Crystal record: Li4NiF7 (Pmn21)

The starting structure is that of Li4VF7 (F-43m), with V replaced by Ni.

VASP relaxed the atoms and the lattice in PBE+U, with PBE PAW potentials (Li_sv, F, Ni_pv), a 520 eV cutoff, Gaussian smearing of 0.05 eV, U = 6.2 eV on Ni d and 4×4×3 k-points along the computed cell's own vectors. r2SCAN was run once at that geometry, with no U, from the same starting spins. The spins are collinear and spin–orbit coupling is left out, so no moment has an orbital part. An atom's moment is the part within a sphere round it, so the atoms' moments needn't add up to the cell's. In a test, such moments on V to Ni lay typically 0.2 to 0.4 μB from measured ordered moments. In a test, a search of spin orders like the one below ended with antiparallel spins for three in four known antiferromagnets, and with parallel ones for seven in eight ferromagnets.

Computing times, on virtual CPUs of a shared server
Method | k-points | Work | Runs | Total CPU time
PBE+U (VASP) | 4×4×3 | 1 cell of 24 atoms, relaxed | 28 | 32 h
r2SCAN (VASP) | 4×4×3 | 1 cell of 24 atoms, fixed geometry | 1 | 3.4 h
A total includes any relaxation, mostly from another method's geometry, and further runs for band edges, spin states, other properties or references, whose cells and meshes can differ.

The relaxed crystal lies within 0.1 Å of the higher symmetry F-43m. In a test of crystals so near a higher symmetry, about one in twenty had stopped over 1 meV per atom short of its minimum. The PBE+U formation energy is against the pure elements, each relaxed by the same method but with no U on Ni. It includes the fitted corrections of Wang et al. (2021) that the Materials Project uses: −0.462 eV for each F and −2.541 eV for each Ni. In a test on known compounds, such values lay typically 0.05 eV per atom from measured enthalpies, and over 0.18 in one case of ten. It doesn't show whether the crystal is stable against other compounds.

Property | Method and value
Net spin moment of the 24-atom cell | PBE+U gives 0.00 μB, r2SCAN gives 0.00 μB
Formation energy | PBE+U gives −2.772 eV/atom
Volume | PBE+U gives 11.98 Å³ per atom

In PBE+U the state given has antiparallel spins that cancel, and a gap at the computed k-points. Its spins started with sizes of 1 μB on Ni. The cell was doubled to hold this order. The crystal was first relaxed from a start with parallel spins, and two other patterns of signs were then tried at that geometry. The lower lay 134 meV per atom of Ni below the first state, so it was relaxed in its turn and was taken further. The first had parallel spins, with a net moment of 5.84 μB for this cell. An order that wasn't tried may lie lower. While the symmetry was kept, the lowest of these states had partly filled d levels and no gap. So it was relaxed again with no symmetry, which lets the d orbitals fill otherwise. That lowered it by 56 meV per atom, and gave the structure and values here. The orders weren't compared again. Any distortions of under 0.02 Å were then averaged out. The crystal started in the space group F-43m and ended in Pmn21. That change may belong to this one state at 0 K, and need not be seen in a sample. r2SCAN reached another spin state than PBE+U did.

The crystal is orthorhombic (Pmn21). Its 24-atom cell in POSCAR format:
Li4NiF7
1.0
0 4.1648 4.1648
0 -4.1524 4.1524
8.3115 0 0
Li F Ni
8 14 2
Direct
0.2525 0.0007 0.1267
0.7456 0.0007 0.1267
0.4991 0.2479 0.3732
0.4991 0.755 0.3735
0.7525 0.4994 0.6267
0.2456 0.4994 0.6267
0.9991 0.7451 0.8735
0.9991 0.2523 0.8732
0.9991 0.0006 0.2665
0.7658 0.2328 0.4993
0.7656 0.767 0.5002
0.9991 0.9984 0.733
0.4991 0.0014 0.2496
0.2323 0.2328 0.4993
0.2326 0.767 0.5002
0.4991 0.4995 0.7665
0.2656 0.7332 0.0002
0.2658 0.2674 0.9993
0.4991 0.5018 0.233
0.9991 0.4988 0.7496
0.7326 0.7332 0.0002
0.7323 0.2674 0.9993
0.9991 0.9994 0.4996
0.4991 0.5007 0.9996

Spin moments in μB, in the same order of atoms:
PBE+U: 0.00 0.00 0.00 0.00 0.00 0.00 0.00 0.00 0.10 0.09 0.10 0.09 0.00 0.09 0.10 −0.10 −0.10 −0.09 −0.09 0.00 −0.10 −0.09 2.36 −2.36
r2SCAN: 0.00 0.00 0.00 0.00 0.00 0.00 0.00 0.00 0.00 −0.01 0.00 0.00 0.00 0.00 −0.01 0.01 0.00 0.01 0.00 0.00 0.01 0.00 1.02 −1.02